Monoclinic Ni2AuCu8 from first principles

The starting structure is a calculated one from the Alexandria database (agm005974676).

How was it computed?
The geometry is from r2SCAN (our DFT code, 500 eV cutoff) under symmetry constraints. Single-point runs followed with the hybrid HSE06 (our DFT code). Values from PBEsol (our DFT code) and the machine-learned potential MACE-MPA-0 follow a separate relaxation.

Computing times, on virtual CPUs of a shared AMD EPYC server
Method | k-points | One run
r2SCAN (our DFT code) | 9×6×9 | 1.8 min on 2 CPUs
r2SCAN (VASP) | 9×6×9 | not given
PBEsol (our DFT code) | 9×6×9 | 80 s on 2 CPUs
r2SCAN+rVV10 (our DFT code) | 9×6×9 | 60 s on 2 CPUs
HSE06 (our DFT code) | 9×6×9 | 1.8 min on 16 CPUs
MACE-MPA-0 | n/a | under 1 s on 1 CPU
One run is the wall time to compute the 11-atom cell from scratch, at fixed geometry with those k-points, plus any analysis of its bands, orbitals and charges, which differs between methods.

The properties listed below are for a state with no moment on Ni. HSE06 tends to make a metal's bands too wide and its moments too large, so a GGA is often nearer to measurement. The density of states is a broadened average over interpolated bands, and can be 20% or more from the value at the Fermi level itself.

Where are the atoms?
data_Ni2AuCu8
_symmetry_space_group_name_H-M 'C2/m'
_symmetry_Int_Tables_number 12
_cell_length_a 13.076
_cell_length_b 3.602
_cell_length_c 5.715
_cell_angle_alpha 90
_cell_angle_beta 105.08
_cell_angle_gamma 90
loop_
_atom_site_label
_atom_site_fract_x
_atom_site_fract_y
_atom_site_fract_z
Ni1 0.2712 0 0.3661
Cu1 0.0956 0 0.4653
Cu2 0.8137 0 0.09
Cu3 0.6428 0 0.1958
Cu4 0.4499 0 0.2827
Au1 0 0 0

What is known of its stability?
At 0 K, PBEsol finds no imaginary vibration at the zone centre.

What does the calculation predict?
Property | r2SCAN | HSE06 | PBEsol | MACE-MPA-0
Formation energy (eV/atom) | 0.017 | n/a | 0.004 | 0.002
Volume per atom (Å³) | 11.82 | n/a | 11.67 | 12.37
Bulk modulus (GPa) | n/a | n/a | 180 | 144
Density of states within 0.4 eV of E_F (states/eV per atom) | 0.49 | 0.30 | 0.52 | n/a
Shear modulus (GPa) | n/a | n/a | 59 | 53
Debye temperature from elasticity (K) | n/a | n/a | 347 | 332

It has no band gap in r2SCAN, and the states at the Fermi level are mainly Ni d and Cu d. It has none in HSE06 either.